Relaxed structures: Li2CN2

Films of Li2CN2 with (100) faces were cut to different thicknesses. Each has the bulk's composition, and bare surfaces. The in-plane lattice was held at the bulk's, and all atoms relaxed.

Li2CN2 (I4/mmm), relaxed in r2SCAN (VASP):
{"group": "I4/mmm", "cell": {"a": 3.643, "c": 8.715}, "sites": [["C", "2a", 0, 0, 0], ["Li", "4d", 0, 0.5, 0.25], ["N", "4e", 0, 0, 0.1411]]}

The (100) surface of Li2CN2 (I4/mmm), 3.7 Å film, relaxed in r2SCAN (VASP):
10
Lattice="8.7153 0 0 0 3.6427 0 0 0 14.829" pbc="T T F"
Li 2.371 0 6.575
Li 6.345 0 6.575
N 3.128 1.821 6.608
C 4.358 1.821 6.597
N 5.587 1.821 6.608
C 0 0 8.232
N 1.23 0 8.221
N 7.486 0 8.221
Li 1.987 1.821 8.254
Li 6.728 1.821 8.254

The (100) surface of Li2CN2 (I4/mmm), 3.7 Å film, relaxed in PBEsol (Quantum ESPRESSO):
10
Lattice="8.6936 0 0 0 3.6579 0 0 0 14.829" pbc="T T F"
Li 2.381 0 6.581
Li 6.312 0 6.581
N 3.112 1.829 6.609
C 4.347 1.829 6.6
N 5.581 1.829 6.609
C 0 0 8.229
N 1.235 0 8.22
N 7.459 0 8.22
Li 1.965 1.829 8.248
Li 6.728 1.829 8.248

The (100) surface of Li2CN2 (I4/mmm), 5.5 Å film, relaxed in r2SCAN (VASP):
15
Lattice="8.7153 0 0 0 3.6427 0 0 0 16.6579" pbc="T T F"
Li 2.371 0 6.585
Li 6.344 0 6.585
N 3.126 1.821 6.566
C 4.358 1.821 6.557
N 5.589 1.821 6.566
C 0 0 8.329
N 1.23 0 8.329
N 7.485 0 8.329
Li 2.153 1.821 8.329
Li 6.562 1.821 8.329
Li 2.371 0 10.073
Li 6.344 0 10.073
N 3.126 1.821 10.092
C 4.358 1.821 10.101
N 5.589 1.821 10.092

The (100) surface of Li2CN2 (I4/mmm), 5.5 Å film, relaxed in PBEsol (Quantum ESPRESSO):
15
Lattice="8.6936 0 0 0 3.6579 0 0 0 16.6579" pbc="T T F"
C 4.347 1.829 6.545
Li 2.366 0 6.582
Li 6.328 0 6.582
N 3.11 1.829 6.554
N 5.583 1.829 6.554
C 0 0 8.329
N 1.235 0 8.329
N 7.459 0 8.329
Li 2.152 1.829 8.329
Li 6.542 1.829 8.329
Li 2.366 0 10.076
Li 6.328 0 10.076
N 3.11 1.829 10.104
C 4.347 1.829 10.113
N 5.583 1.829 10.104

The (100) surface of Li2CN2 (I4/mmm), 7.3 Å film, relaxed in r2SCAN (VASP):
20
Lattice="8.7153 0 0 0 3.6427 0 0 0 18.4869" pbc="T T F"
Li 2.362 0 6.574
Li 6.354 0 6.574
N 3.127 1.821 6.563
C 4.358 1.821 6.553
N 5.589 1.821 6.563
C 0 0 8.302
N 1.231 0 8.299
N 7.485 0 8.299
Li 2.179 1.821 8.334
Li 6.536 1.821 8.334
Li 2.179 0 10.153
Li 6.537 0 10.153
N 3.127 1.821 10.187
C 4.358 1.821 10.185
N 5.588 1.821 10.187
C 0 0 11.934
N 1.231 0 11.923
N 7.484 0 11.923
Li 1.996 1.821 11.913
Li 6.719 1.821 11.913

The (100) surface of Li2CN2 (I4/mmm), 7.3 Å film, relaxed in PBEsol (Quantum ESPRESSO):
20
Lattice="8.6936 0 0 0 3.6579 0 0 0 18.4869" pbc="T T F"
Li 2.361 0 6.58
Li 6.332 0 6.58
N 3.111 1.829 6.565
C 4.347 1.829 6.555
N 5.583 1.829 6.565
C 0 0 8.305
N 1.235 0 8.302
N 7.459 0 8.302
Li 2.159 1.829 8.34
Li 6.534 1.829 8.34
Li 2.187 0 10.147
Li 6.506 0 10.147
N 3.112 1.829 10.185
C 4.347 1.829 10.182
N 5.582 1.829 10.185
C 0 0 11.931
N 1.236 0 11.921
N 7.458 0 11.921
Li 1.986 1.829 11.907
Li 6.708 1.829 11.907
